Sc3RhCu2 (P-3m1)

The starting structure is a calculated one from the Alexandria database (agm005713634).

Structure relaxed by r2SCAN in our DFT code. Also run on that structure: the hybrid HSE06 (our DFT code). Relaxed separately: PBEsol (our DFT code) and the machine-learned potential SevenNet-l3i5.

Computing times, on virtual CPUs of a shared AMD EPYC server
Method | k-points | One run
r2SCAN (our DFT code) | 9×9×3 | 74 s on 1 CPU
r2SCAN (VASP) | 9×9×3 | not given
PBEsol (our DFT code) | 9×9×3 | 40 s on 1 CPU
r2SCAN (our DFT code, second run) | 9×9×3 | 55 s on 1 CPU
HSE06 (our DFT code) | 9×9×3 | 1.7 min on 12 CPUs
SevenNet-l3i5 | n/a | under 1 s on 1 CPU
One run is the wall time to compute the 12-atom cell from scratch, at fixed geometry with those k-points, plus any analysis of its bands, orbitals and charges, which differs between methods.

HSE06 tends to make a metal's bands too wide and its moments too large, so a GGA is often nearer to measurement. The density of states is a broadened average over interpolated bands, and can be 20% or more from the value at the Fermi level itself.

data_Sc3RhCu2
_symmetry_space_group_name_H-M 'P-3m1'
_symmetry_Int_Tables_number 164
_cell_length_a 4.565
_cell_length_b 4.565
_cell_length_c 11.196
_cell_angle_alpha 90
_cell_angle_beta 90
_cell_angle_gamma 120
loop_
_atom_site_label
_atom_site_fract_x
_atom_site_fract_y
_atom_site_fract_z
Sc1 0 0 0.2483
Sc2 0.3333 0.6667 0.0834
Sc3 0.6667 0.3333 0.4147
Cu1 0 0 0
Cu2 0 0 0.5
Cu3 0.3333 0.6667 0.334
Rh1 0.6667 0.3333 0.166

Formation energy (eV/atom): r2SCAN gives −0.549, PBEsol gives −0.509, SevenNet-l3i5 gives −0.539
Volume per atom (Å³): r2SCAN gives 16.84, PBEsol gives 16.43, SevenNet-l3i5 gives 17.18
Bulk modulus (GPa): PBEsol gives 114, SevenNet-l3i5 gives 107
Density of states within 0.4 eV of E_F (states/eV per atom): r2SCAN gives 0.64, HSE06 gives 0.53, PBEsol gives 0.70
Shear modulus (GPa): PBEsol gives 42, SevenNet-l3i5 gives 32
Debye temperature from elasticity (K): PBEsol gives 345, SevenNet-l3i5 gives 301
Highest phonon at Γ (cm⁻¹): PBEsol gives 255, SevenNet-l3i5 gives 244

It has no band gap in r2SCAN. It has none in HSE06 either.

At 0 K, PBEsol finds no imaginary vibration at the zone centre.